Sc3Fe20B6 (Fm-3m)

The starting structure is that of Zr3Ni20B6 (Fm-3m), with Ni replaced by Fe, and Zr replaced by Sc.

VASP relaxed the atoms and the lattice in PBE, with PBE PAW potentials (B, Sc_sv, Fe_pv), a 520 eV cutoff, Gaussian smearing of 0.1 eV and 4×4×4 k-points along the computed cell's own vectors. The spins are collinear and spin–orbit coupling is left out, so no moment has an orbital part. An atom's moment is the part within a sphere round it, so the atoms' moments needn't add up to the cell's. In a test, such moments on V to Ni lay typically 0.2 to 0.4 μB from measured ordered moments.

Computing times, on virtual CPUs of a shared Intel Xeon server
Method | k-points | Work | Runs | Total CPU time
PBE (VASP) | 4×4×4 | 1 cell of 29 atoms, relaxed | 2 | 81 min
A total includes any relaxation, mostly from another method's geometry, and further runs for band edges, spin states, other properties or references, whose cells and meshes can differ.

The PBE formation energy is against the pure elements, each relaxed by the same method, and has no fitted corrections. In a test on known compounds, such values lay typically 0.05 eV per atom from measured enthalpies, and over 0.18 in one case of ten. It doesn't show whether the crystal is stable against other compounds.

The crystal is cubic (Fm-3m). Its 29-atom cell in fractional coordinates:
a, b, c = 7.631, 7.631, 7.631 Å; α, β, γ = 60°, 60°, 60°
B 0.7306 0.7306 0.2694
B 0.2694 0.7306 0.2694
B 0.7306 0.2694 0.2694
B 0.2694 0.2694 0.7306
B 0.7306 0.2694 0.7306
B 0.2694 0.7306 0.7306
Sc 0 0 0
Sc 0.75 0.75 0.75
Sc 0.25 0.25 0.25
Fe 0.6129 0.6129 0.1613
Fe 0.6129 0.1613 0.6129
Fe 0.1613 0.6129 0.6129
Fe 0.6129 0.6129 0.6129
Fe 0.3871 0.3871 0.8387
Fe 0.3871 0.8387 0.3871
Fe 0.8387 0.3871 0.3871
Fe 0.3871 0.3871 0.3871
Fe 0 0 0.3486
Fe 0.6514 0 0.3486
Fe 0 0.6514 0.3486
Fe 0.6514 0.3486 0
Fe 0 0.3486 0
Fe 0 0.3486 0.6514
Fe 0.3486 0.6514 0
Fe 0.3486 0 0.6514
Fe 0.3486 0 0
Fe 0 0 0.6514
Fe 0 0.6514 0
Fe 0.6514 0 0

Spin moments in μB, in the same order of atoms:
PBE: −0.15 −0.15 −0.15 −0.15 −0.15 −0.15 −0.23 −0.33 −0.33 1.87 1.87 1.87 1.87 1.87 1.87 1.87 1.87 2.17 2.17 2.17 2.17 2.17 2.17 2.17 2.17 2.17 2.17 2.17 2.17

Net spin moment of the 29-atom cell: PBE gives 38.33 μB
Formation energy: PBE gives −0.266 eV/atom
Volume: PBE gives 10.84 Å³ per atom

In PBE the state given has parallel spins, and no gap or one of under 0.1 eV. Its spins started with sizes of 3 μB on Fe. The crystal was relaxed from a start with parallel spins. No other order was tried, so the true one is left open. The relaxation kept the symmetry of the atoms and their starting spins. Any distortions of under 0.02 Å were then averaged out.